Relaxed structures: Pb3WO5BrCl

Biaxial strain was applied to Pb3WO5BrCl in the (010) plane. Positive strain is tensile. Indices refer to the conventional cell of the ordered crystal (Cmcm). The atoms and the rest of the lattice relaxed, so that the only stress is the imposed one.

Pb3WO5BrCl (Cmcm), relaxed in r2SCAN:
{"group": "Cmcm", "cell": {"a": 5.65, "b": 13.294, "c": 11.193}, "sites": [["Br", "4a", 0, 0, 0], ["Cl", "4c", 0, 0.474, 0.75], ["O", "4c", 0, 0.1058, 0.75], ["O", "16h", 0.2312, 0.2697, 0.6317], ["Pb", "4c", 0, 0.1021, 0.25], ["Pb", "8f", 0, 0.3453, 0.0319], ["W", "4c", 0, 0.2346, 0.75]]}

Pb3WO5BrCl (Cmcm), relaxed in PBE:
{"group": "Cmcm", "cell": {"a": 5.701, "b": 13.546, "c": 11.307}, "sites": [["Br", "4a", 0, 0, 0], ["Cl", "4c", 0, 0.4755, 0.75], ["O", "4c", 0, 0.1091, 0.75], ["O", "16h", 0.231, 0.2712, 0.6321], ["Pb", "4c", 0, 0.1009, 0.25], ["Pb", "8f", 0, 0.3439, 0.0322], ["W", "4c", 0, 0.2364, 0.75]]}

Pb3WO5BrCl (Cmcm), relaxed in r2SCAN+SOC:
{"group": "Cmcm", "cell": {"a": 5.645, "b": 13.328, "c": 11.165}, "sites": [["Br", "4a", 0, 0, 0], ["Cl", "4c", 0, 0.4724, 0.75], ["O", "4c", 0, 0.1065, 0.75], ["O", "16h", 0.2313, 0.2698, 0.6313], ["Pb", "4c", 0, 0.1012, 0.25], ["Pb", "8f", 0, 0.3449, 0.0319], ["W", "4c", 0, 0.2348, 0.75]]}

Pb3WO5BrCl (Cmcm), -1% biaxial strain in the (010) plane, relaxed in r2SCAN:
{"group": "Cmcm", "cell": {"a": 5.594, "b": 13.481, "c": 11.08}, "sites": [["Br", "4a", 0, 0, 0], ["Cl", "4c", 0, 0.4728, 0.75], ["O", "4c", 0, 0.1081, 0.75], ["O", "16h", 0.2329, 0.2705, 0.6308], ["Pb", "4c", 0, 0.1022, 0.25], ["Pb", "8f", 0, 0.3457, 0.0326], ["W", "4c", 0, 0.2352, 0.75]]}

Pb3WO5BrCl (Cmcm), -1% biaxial strain in the (010) plane, relaxed in PBE:
{"group": "Cmcm", "cell": {"a": 5.645, "b": 13.743, "c": 11.195}, "sites": [["Br", "4a", 0, 0, 0], ["Cl", "4c", 0, 0.4742, 0.75], ["O", "4c", 0, 0.1114, 0.75], ["O", "16h", 0.2328, 0.2719, 0.6313], ["Pb", "4c", 0, 0.1013, 0.25], ["Pb", "8f", 0, 0.3443, 0.0329], ["W", "4c", 0, 0.2369, 0.75]]}

Pb3WO5BrCl (Cmcm), -2% biaxial strain in the (010) plane, relaxed in r2SCAN:
{"group": "Cmcm", "cell": {"a": 5.537, "b": 13.69, "c": 10.968}, "sites": [["Br", "4a", 0, 0, 0], ["Cl", "4c", 0, 0.4718, 0.75], ["O", "4c", 0, 0.111, 0.75], ["O", "16h", 0.2346, 0.2716, 0.63], ["Pb", "4c", 0, 0.1022, 0.25], ["Pb", "8f", 0, 0.3459, 0.0337], ["W", "4c", 0, 0.2361, 0.75]]}

Pb3WO5BrCl (Cmcm), -2% biaxial strain in the (010) plane, relaxed in PBE:
{"group": "Cmcm", "cell": {"a": 5.588, "b": 13.963, "c": 11.082}, "sites": [["Br", "4a", 0, 0, 0], ["Cl", "4c", 0, 0.473, 0.75], ["O", "4c", 0, 0.1143, 0.75], ["O", "16h", 0.2345, 0.2729, 0.6304], ["Pb", "4c", 0, 0.1016, 0.25], ["Pb", "8f", 0, 0.3446, 0.0339], ["W", "4c", 0, 0.2379, 0.75]]}

Pb3WO5BrCl (Cmcm), -3% biaxial strain in the (010) plane, relaxed in r2SCAN:
{"group": "Cmcm", "cell": {"a": 5.481, "b": 13.923, "c": 10.856}, "sites": [["Br", "4a", 0, 0, 0], ["Cl", "4c", 0, 0.4709, 0.75], ["O", "4c", 0, 0.1144, 0.75], ["O", "16h", 0.2363, 0.273, 0.6291], ["Pb", "4c", 0, 0.1023, 0.25], ["Pb", "8f", 0, 0.3458, 0.0351], ["W", "4c", 0, 0.2375, 0.75]]}

Pb3WO5BrCl (Cmcm), -3% biaxial strain in the (010) plane, relaxed in PBE:
{"group": "Cmcm", "cell": {"a": 5.531, "b": 14.206, "c": 10.969}, "sites": [["Br", "4a", 0, 0, 0], ["Cl", "4c", 0, 0.472, 0.75], ["O", "4c", 0, 0.1176, 0.75], ["O", "16h", 0.2362, 0.2741, 0.6295], ["Pb", "4c", 0, 0.1018, 0.25], ["Pb", "8f", 0, 0.3445, 0.0352], ["W", "4c", 0, 0.2392, 0.75]]}

Pb3WO5BrCl (Cmcm), -3% biaxial strain in the (010) plane, relaxed in r2SCAN+SOC:
{"group": "Cmcm", "cell": {"a": 5.476, "b": 13.968, "c": 10.831}, "sites": [["Br", "4a", 0, 0, 0], ["Cl", "4c", 0, 0.4694, 0.75], ["O", "4c", 0, 0.1153, 0.75], ["O", "16h", 0.2364, 0.2732, 0.6287], ["Pb", "4c", 0, 0.1012, 0.25], ["Pb", "8f", 0, 0.3453, 0.0353], ["W", "4c", 0, 0.238, 0.75]]}

Pb3WO5BrCl (Cmcm), -3% biaxial strain in the (010) plane, other dimensions held, relaxed in r2SCAN:
{"group": "Cmcm", "cell": {"a": 5.481, "b": 13.296, "c": 10.856}, "sites": [["Br", "4a", 0, 0, 0], ["Cl", "4c", 0, 0.4744, 0.75], ["O", "4c", 0, 0.1051, 0.75], ["O", "16h", 0.2361, 0.2706, 0.6293], ["Pb", "4c", 0, 0.1022, 0.25], ["Pb", "8f", 0, 0.3502, 0.0334], ["W", "4c", 0, 0.2339, 0.75]]}

Pb3WO5BrCl (Cmcm), -3% biaxial strain in the (010) plane, other dimensions held, relaxed in PBE:
{"group": "Cmcm", "cell": {"a": 5.531, "b": 13.543, "c": 10.969}, "sites": [["Br", "4a", 0, 0, 0], ["Cl", "4c", 0, 0.4764, 0.75], ["O", "4c", 0, 0.108, 0.75], ["O", "16h", 0.2359, 0.272, 0.6298], ["Pb", "4c", 0, 0.1012, 0.25], ["Pb", "8f", 0, 0.349, 0.0339], ["W", "4c", 0, 0.2355, 0.75]]}
